Relaxed structures: Ta5TiC5Si

The amount of O in Ta5TiC5Si was varied, by putting it in place of one C atom (site 4 of 5) in cells of 36, 24 and 12 atoms. In each cell the atoms and the lattice relaxed.

Ta5TiC5Si (Cm), relaxed in PBEsol:
{"group": "Cm", "cell": {"a": 10.281, "b": 3.086, "c": 9.87, "beta": 109.0}, "sites": [["C", "2a", 0.1364, 0.5, 0.0379], ["C", "2a", 0.1838, 0.5, 0.6015], ["C", "2a", 0.3188, 0, 0.8989], ["C", "2a", 0.3634, 0, 0.4646], ["C", "2a", 0.4976, 0.5, 0.7481], ["Si", "2a", 0.0008, 0, 0.2497], ["Ta", "2a", 0.0183, 0, 0.5438], ["Ta", "2a", 0.1622, 0.5, 0.8165], ["Ta", "2a", 0.2183, 0.5, 0.4034], ["Ta", "2a", 0.2815, 0, 0.0999], ["Ta", "2a", 0.4807, 0.5, 0.954], ["Ti", "2a", 0.3382, 0, 0.6817]]}

Ta5TiC5Si (Cm), relaxed in HSE06:
{"group": "Cm", "cell": {"a": 10.362, "b": 3.092, "c": 10.084, "beta": 110.2}, "sites": [["C", "2a", 0.1421, 0.5, 0.0336], ["C", "2a", 0.1811, 0.5, 0.6036], ["C", "2a", 0.3218, 0, 0.8961], ["C", "2a", 0.3579, 0, 0.4694], ["C", "2a", 0.4977, 0.5, 0.7483], ["Si", "2a", 0.0003, 0, 0.2504], ["Ta", "2a", 0.0127, 0, 0.5458], ["Ta", "2a", 0.1638, 0.5, 0.8143], ["Ta", "2a", 0.2127, 0.5, 0.411], ["Ta", "2a", 0.2871, 0, 0.0915], ["Ta", "2a", 0.4861, 0.5, 0.952], ["Ti", "2a", 0.3368, 0, 0.6838]]}

O substituting for C (site 4 of 5) in Ta5TiC5Si (Cm), 6.67% O, relaxed in r2SCAN:
36
Lattice="-5.1945 -4.6524 -0.081 -5.1945 4.6524 -0.081 3.6554 0 -9.3994" pbc="T T T"
Ta -6.779 0 -9.137
Ta -1.511 -1.651 -9.044
Ta -1.511 1.651 -9.044
C -5.263 -1.542 -8.555
C -5.263 1.542 -8.555
C -0.105 0 -8.523
Ta -3.899 -3.105 -7.771
Ta -3.899 3.105 -7.771
Ta -3.96 0 -7.72
C -7.63 0 -7.195
C -2.444 -1.546 -7.125
C -2.444 1.546 -7.125
Ti -1.01 -3.107 -6.492
Ti -1.015 0 -6.526
Ti -1.01 3.107 -6.492
C -4.849 0 -5.762
C 0.344 -1.547 -5.713
C 0.344 1.547 -5.713
Ta -3.311 -1.559 -5.194
Ta -3.311 1.559 -5.194
Ta 1.881 0 -5.122
C -1.978 -3.111 -4.457
C -2 0 -4.458
C -1.978 3.111 -4.457
Ta -0.68 -1.54 -3.915
Ta -5.854 0 -3.94
Ta -0.68 1.54 -3.915
Si -4.314 -1.672 -2.388
Si 0.905 0 -2.354
Si -4.314 1.672 -2.388
Ta -7.872 -1.584 -1.023
Ta -7.872 1.584 -1.023
Ta -2.718 0 -0.945
C -6.56 -3.116 -0.438
C -6.56 3.116 -0.438
O -6.598 0 -0.29

O substituting for C (site 4 of 5) in Ta5TiC5Si (Cm), 6.67% O, relaxed in PBEsol:
36
Lattice="-5.1145 -4.6275 -0.1848 -5.1145 4.6275 -0.1848 3.4081 0 -9.1973" pbc="T T T"
Ta -6.754 0 -9.152
Ta -1.591 -1.617 -8.963
Ta -1.591 1.617 -8.963
C -5.29 -1.537 -8.565
C -5.29 1.537 -8.565
C -0.201 0 -8.416
Ta -3.967 -3.085 -7.769
Ta -3.967 3.085 -7.769
Ta -4.018 0 -7.712
C -7.652 0 -7.248
C -2.543 -1.539 -7.073
C -2.543 1.539 -7.073
Ti -1.149 -3.088 -6.396
Ti -1.15 0 -6.421
Ti -1.149 3.088 -6.396
C -4.956 0 -5.766
C 0.157 -1.539 -5.613
C 0.157 1.539 -5.613
Ta -3.468 -1.549 -5.184
Ta -3.468 1.549 -5.184
Ta 1.647 0 -5.01
C -2.156 -3.094 -4.397
C -2.167 0 -4.409
C -2.156 3.094 -4.397
Ta -5.992 0 -3.933
Ta -0.892 -1.536 -3.794
Ta -0.892 1.536 -3.794
Si -4.287 -1.658 -2.459
Si -4.287 1.658 -2.459
Si 0.822 0 -2.3
Ta -7.617 -1.567 -1.26
Ta -7.617 1.567 -1.26
Ta -2.533 0 -1.058
C -6.35 -3.099 -0.598
C -6.35 3.099 -0.598
O -6.409 0 -0.432

O substituting for C (site 4 of 5) in Ta5TiC5Si (Cm), 6.67% O, relaxed in HSE06:
36
Lattice="-5.1573 -4.6324 -0.1267 -5.1573 4.6324 -0.1267 3.5455 0 -9.3295" pbc="T T T"
Ta -6.768 0 -9.156
Ta -1.547 -1.636 -9.017
Ta -1.547 1.636 -9.017
C -5.275 -1.535 -8.567
C -5.275 1.535 -8.567
C -0.149 0 -8.488
Ta -3.93 -3.09 -7.788
Ta -3.93 3.09 -7.788
Ta -3.989 0 -7.731
C -7.633 0 -7.231
C -2.483 -1.54 -7.115
C -2.483 1.54 -7.115
Ti -1.067 -3.092 -6.464
Ti -1.069 0 -6.498
Ti -1.067 3.092 -6.464
C -4.898 0 -5.779
C 0.257 -1.54 -5.686
C 0.257 1.54 -5.686
Ta -3.373 -1.553 -5.209
Ta -3.373 1.553 -5.209
Ta 1.781 0 -5.093
C -2.054 -3.099 -4.452
C -2.074 0 -4.458
C -2.054 3.099 -4.452
Ta -5.915 0 -3.952
Ta -0.779 -1.535 -3.879
Ta -0.779 1.535 -3.879
Si -4.294 -1.682 -2.422
Si -4.294 1.682 -2.422
Si 0.868 0 -2.335
Ta -7.755 -1.572 -1.12
Ta -7.755 1.572 -1.12
Ta -2.634 0 -0.988
C -6.467 -3.103 -0.5
C -6.467 3.103 -0.5
O -6.511 0 -0.34

O substituting for C (site 4 of 5) in Ta5TiC5Si (Cm), 10% O, relaxed in r2SCAN:
24
Lattice="-5.1838 1.5531 -0.1078 -0.004 6.1983 -0.0083 -1.5805 -1.5358 -9.4484" pbc="T T T"
Ta -1.538 1.46 -9.021
Ta -1.542 4.738 -9.022
C -5.305 4.648 -8.631
C -5.276 1.563 -8.543
Ta -3.939 0.007 -7.785
Ta -3.971 3.103 -7.72
C -2.47 1.565 -7.108
C -2.48 4.645 -7.112
Ti -6.229 1.552 -6.572
Ti -6.23 4.665 -6.594
C -4.88 3.11 -5.8
C -4.877 6.206 -5.765
Ta -3.349 1.557 -5.186
Ta -3.337 4.659 -5.185
C -2.022 3.129 -4.456
C -2.022 -0.011 -4.423
Ta -0.734 1.558 -3.905
Ta -0.694 4.657 -3.827
Si -4.293 1.791 -2.42
Si -4.336 4.455 -2.397
Ta -2.78 6.264 -1.063
Ta -2.585 3.076 -0.958
C -1.331 1.493 -0.384
O -1.4 4.708 -0.241

O substituting for C (site 4 of 5) in Ta5TiC5Si (Cm), 10% O, relaxed in PBEsol:
24
Lattice="-5.1131 1.5419 -0.1866 -0.0011 6.1639 -0.0037 -1.7073 -1.5351 -9.3745" pbc="T T T"
Ta -6.71 0.067 -9.146
Ta -6.709 3.012 -9.143
C -5.308 4.616 -8.616
C -5.294 1.548 -8.55
Ta -3.977 -0.001 -7.782
Ta -4.005 3.079 -7.707
C -2.541 1.547 -7.066
C -2.547 4.615 -7.07
Ti -6.266 1.536 -6.58
Ti -6.264 4.63 -6.592
C -4.954 3.084 -5.793
C -4.947 6.163 -5.778
Ta -3.462 1.539 -5.179
Ta -3.453 4.627 -5.175
C -2.15 -0.016 -4.381
C -2.153 3.099 -4.408
Ta -0.886 1.54 -3.802
Ta -0.857 4.623 -3.749
Si -4.259 1.759 -2.469
Si -4.32 4.442 -2.446
Ta -2.459 3.065 -1.06
Ta -2.626 6.226 -1.139
C -1.224 1.498 -0.429
O -1.307 4.678 -0.276

O substituting for C (site 4 of 5) in Ta5TiC5Si (Cm), 10% O, relaxed in HSE06:
24
Lattice="-5.1529 1.5455 -0.1424 -0.0034 6.1701 -0.0058 -1.6359 -1.5328 -9.4328" pbc="T T T"
Ta -1.564 1.458 -9.003
Ta -1.568 4.709 -8.999
C -5.287 1.552 -8.552
C -5.31 4.625 -8.635
Ta -3.96 0.004 -7.799
Ta -3.993 3.085 -7.729
C -2.497 1.554 -7.101
C -2.507 4.622 -7.104
Ti -6.241 1.543 -6.589
Ti -6.243 4.639 -6.608
C -4.915 3.092 -5.812
C -4.911 6.173 -5.784
Ta -3.391 1.545 -5.2
Ta -3.382 4.635 -5.198
C -2.078 3.11 -4.454
C -2.077 -0.015 -4.425
Ta -0.802 1.546 -3.876
Ta -0.77 4.633 -3.807
Si -4.277 1.788 -2.444
Si -4.323 4.427 -2.421
Ta -2.715 6.235 -1.091
Ta -2.534 3.062 -0.997
C -1.282 1.491 -0.397
O -1.363 4.685 -0.24

O substituting for C (site 4 of 5) in Ta5TiC5Si (Cm), 20% O, relaxed in r2SCAN:
12
Lattice="0 -3.0827 0 -5.2221 1.5413 0.0986 -1.2195 1.5413 -9.23" pbc="T T T"
Ta -1.314 -1.541 -8.687
C -5.189 1.541 -8.146
Ta -3.846 0 -7.438
C -2.307 1.541 -6.819
Ti -0.885 0 -6.167
C -4.642 0 -5.503
Ta -3.16 1.541 -4.834
C -1.783 0 -4.1
Ta -5.577 0 -3.645
Si -4.308 -1.541 -1.922
Ta -2.075 0 -1.917
O -1.563 -1.541 -0.276

O substituting for C (site 4 of 5) in Ta5TiC5Si (Cm), 20% O, relaxed in PBEsol:
12
Lattice="0 -3.0586 0 -5.1879 1.5293 0.1469 -1.1257 1.5293 -9.207" pbc="T T T"
Ta -1.287 -1.529 -8.659
C -5.11 1.529 -8.087
Ta -3.756 0 -7.399
C -2.229 1.529 -6.775
Ti -0.808 0 -6.153
C -4.548 0 -5.454
Ta -3.067 1.529 -4.812
C -1.687 0 -4.093
Ta -5.445 0 -3.586
Ta -2.046 0 -1.937
Si -4.272 -1.529 -1.805
O -1.596 -1.529 -0.279

O substituting for C (site 4 of 5) in Ta5TiC5Si (Cm), 20% O, relaxed in HSE06:
12
Lattice="0 -3.0673 0 -5.2084 1.5336 0.1126 -1.1914 1.5336 -9.2281" pbc="T T T"
Ta -1.307 -1.534 -8.674
C -5.164 1.534 -8.13
Ta -3.82 0 -7.427
C -2.278 1.534 -6.805
Ti -0.858 0 -6.165
C -4.613 0 -5.496
Ta -3.126 1.534 -4.838
C -1.755 0 -4.101
Ta -5.535 0 -3.641
Si -4.304 -1.534 -1.887
Ta -2.058 0 -1.924
O -1.571 -1.534 -0.274
